Relaxed structures: MgAl2H8

One point defect at a time was put into a sheet of MgAl2H8: H vacancy (site 1 of 2); Al vacancy. The perfect cell has 44 atoms. Its lattice was held, and the atoms relaxed.

A sheet of MgAl2H8, relaxed in r2SCAN:
44
Lattice="10.4257 0 0 -5.2129 9.0289 0 0 0 19.7118" pbc="T T F"
H 2.606 1.505 6.491
H 7.819 1.505 6.491
H 0 6.019 6.491
H 5.213 6.019 6.491
Al 2.606 1.505 8.066
Al 7.819 1.505 8.066
Al 0 6.019 8.066
Al 5.213 6.019 8.066
H 1.322 0.763 8.73
H 3.891 0.763 8.73
H 6.535 0.763 8.73
H 9.104 0.763 8.73
H 2.606 2.988 8.73
H 7.819 2.988 8.73
H -1.284 5.278 8.73
H 1.284 5.278 8.73
H 3.929 5.278 8.73
H 6.497 5.278 8.73
H 0 7.502 8.73
H 5.213 7.502 8.73
Mg 0 0 9.856
Mg 5.213 0 9.856
Mg -2.606 4.514 9.856
Mg 2.606 4.514 9.856
H 0 1.527 10.981
H 5.213 1.527 10.981
H -1.284 3.751 10.981
H 1.284 3.751 10.981
H 3.929 3.751 10.981
H 6.497 3.751 10.981
H -2.606 6.041 10.981
H 2.606 6.041 10.981
H -3.891 8.266 10.981
H -1.322 8.266 10.981
H 1.322 8.266 10.981
H 3.891 8.266 10.981
Al 0 3.01 11.646
Al 5.213 3.01 11.646
Al -2.606 7.524 11.646
Al 2.606 7.524 11.646
H 0 3.01 13.22
H 5.213 3.01 13.22
H -2.606 7.524 13.22
H 2.606 7.524 13.22

A neutral Al vacancy in a sheet of MgAl2H8, 44-atom cell, spin-polarized, relaxed in r2SCAN:
43
Lattice="10.4257 0 0 -5.2129 9.0289 0 0 0 19.7118" pbc="T T F"
H 2.045 1.829 6.587
H 8.381 1.829 6.587
H 0 5.371 6.587
H 5.213 6.019 6.809
Al 2.473 1.582 8.082
Al 7.953 1.582 8.082
Al 0 5.865 8.082
H 3.878 0.771 8.257
H 6.548 0.771 8.257
H 0 7.488 8.257
Al 5.213 6.019 8.386
H 1.398 0.715 8.948
H 9.027 0.715 8.948
H 2.686 2.946 8.948
H 7.74 2.946 8.948
H -1.288 5.368 8.948
H 1.288 5.368 8.948
H 3.925 5.276 9.046
H 6.501 5.276 9.046
H 5.213 7.507 9.046
Mg 5.213 0 9.393
Mg 0 0.094 10.073
Mg -2.525 4.468 10.073
Mg 2.525 4.468 10.073
H 5.213 1.606 10.456
H -1.39 8.226 10.456
H 1.39 8.226 10.456
H 0 2.176 10.736
H -0.722 3.427 10.736
H 0.722 3.427 10.736
H 3.889 3.7 11.221
H 6.537 3.7 11.221
H -2.542 6.032 11.221
H 2.542 6.032 11.221
H -3.866 8.326 11.221
H 3.866 8.326 11.221
Al 5.213 2.794 11.579
Al -2.419 7.632 11.579
Al 2.419 7.632 11.579
H 0 3.01 12.74
H 5.213 2.271 13.066
H -1.967 7.893 13.066
H 1.967 7.893 13.066

A neutral Al vacancy in a sheet of MgAl2H8, 44-atom cell, spin-polarized, relaxed in PBEsol:
43
Lattice="10.4467 0 0 -5.2233 9.0471 0 0 0 19.7118" pbc="T T F"
H 2.006 1.858 6.597
H 8.441 1.858 6.597
H 0 5.332 6.597
H 5.223 6.031 6.811
Al 2.481 1.583 8.086
Al 7.965 1.583 8.086
Al 0 5.881 8.086
H 3.905 0.761 8.191
H 6.542 0.761 8.191
H 0 7.524 8.191
Al 5.223 6.031 8.4
H 1.429 0.692 8.981
H 9.018 0.692 8.981
H 2.727 2.94 8.981
H 7.72 2.94 8.981
H -1.298 5.415 8.981
H 1.298 5.415 8.981
H 3.925 5.282 9.067
H 6.522 5.282 9.067
H 5.223 7.531 9.067
Mg 5.223 0 9.361
Mg 0 0.097 10.097
Mg -2.528 4.475 10.097
Mg 2.528 4.475 10.097
H 5.223 1.636 10.386
H -1.417 8.229 10.386
H 1.417 8.229 10.386
H 0 2.269 10.66
H -0.647 3.389 10.66
H 0.647 3.389 10.66
H 3.889 3.713 11.263
H 6.558 3.713 11.263
H -2.549 6.035 11.263
H 2.549 6.035 11.263
H -3.883 8.346 11.263
H 3.883 8.346 11.263
Al 5.223 2.78 11.575
Al -2.407 7.657 11.575
Al 2.407 7.657 11.575
H 0 3.016 12.832
H 5.223 2.183 13.047
H -1.891 7.955 13.047
H 1.891 7.955 13.047
